Relaxed structures: CuGaCl4

In CuGaCl4, every Cl atom was replaced by F, Br or I. Each began in the structure of CuGaCl4, and the atoms and the lattice relaxed within its symmetry.

CuGaBr4 (P2/m), held on the lattice of CuGaCl4, relaxed in PBE+D3(BJ) (VASP):
{"group": "P2/m", "cell": {"a": 5.744, "b": 3.553, "c": 6.197, "beta": 90.15}, "sites": [["Br", "2m", 0.2381, 0, 0.332], ["Br", "2n", 0.2423, 0.5, 0.8233], ["Cu", "1d", 0.5, 0, 0], ["Ga", "1h", 0.5, 0.5, 0.5]]}
